Relaxed structures: MgGaAlO4

In MgGaAlO4, every Al atom was replaced by Sc or In. Each began in the structure of MgGaAlO4, and the atoms and the lattice relaxed within its symmetry.

MgGaScO4 (Imma), held on the lattice of MgGaAlO4, relaxed in PBEsol (VASP):
{"group": "Imma", "cell": {"a": 5.78, "b": 5.858, "c": 8.255}, "sites": [["Ga", "4b", 0, 0, 0.5], ["Mg", "4e", 0, 0.25, 0.8705], ["O", "8h", 0, 0.0103, 0.2638], ["O", "8i", 0.228, 0.25, 0.4983], ["Sc", "4c", 0.25, 0.25, 0.25]]}
